Computed properties of Si5NbAl2C4 (P3m1)

This crystal was derived from Ti5NbAl2C4 (P3m1; itself made from Ti3AlC2 by substitution) by replacing Ti by Si.

PBEsol: plane-wave DFT (VASP), gave the structure
PET-OMAD-S: machine-learned potential, relaxed for itself

Computing times, on virtual CPUs of a shared Intel Xeon server
Method | k-points | One run
PBEsol (VASP) | 14×14×2 | 2.1 min on 1 CPU
PET-OMAD-S | n/a | under 1 s on 1 CPU
One run is the wall time to compute the 12-atom cell from scratch, at fixed geometry with those k-points, plus any analysis of its bands, orbitals and charges, which differs between methods.

A machine-learned potential finds that this structure, once disturbed, distorts and gains at least 338 meV per atom. The formation energy's elemental references include diamond-cubic C. The density of states is a broadened average over interpolated bands, and can be 20% or more from the value at the Fermi level itself.

data_Si5NbAl2C4
_symmetry_space_group_name_H-M 'P3m1'
_symmetry_Int_Tables_number 156
_cell_length_a 2.927
_cell_length_b 2.927
_cell_length_c 18.18
_cell_angle_alpha 90
_cell_angle_beta 90
_cell_angle_gamma 120
loop_
_atom_site_label
_atom_site_fract_x
_atom_site_fract_y
_atom_site_fract_z
C1 0.3333 0.6667 0.4243
C2 0.6667 0.3333 0.9509
C3 0.3333 0.6667 0.085
C4 0.6667 0.3333 0.5582
Al1 0 0 0.7441
Al2 0 0 0.2521
Si1 0.6667 0.3333 0.3665
Si2 0.3333 0.6667 0.6227
Si3 0.6667 0.3333 0.1336
Si4 0 0 0.495
Si5 0 0 0.0008
Nb1 0.3333 0.6667 0.8669

Property | Method and value
Formation energy (eV/atom) | PBEsol gives 0.226, PET-OMAD-S gives 0.226
Volume per atom (Å³) | PBEsol gives 11.24, PET-OMAD-S gives 11.24
Density of states within 0.4 eV of E_F (states/eV per atom) | PBEsol gives 0.29

It has no band gap in PBEsol.

At 0 K, PET-OMAD-S finds it unstable, with imaginary vibration at the zone centre (down to 27i cm⁻¹). In PBEsol it is unstable against its elements.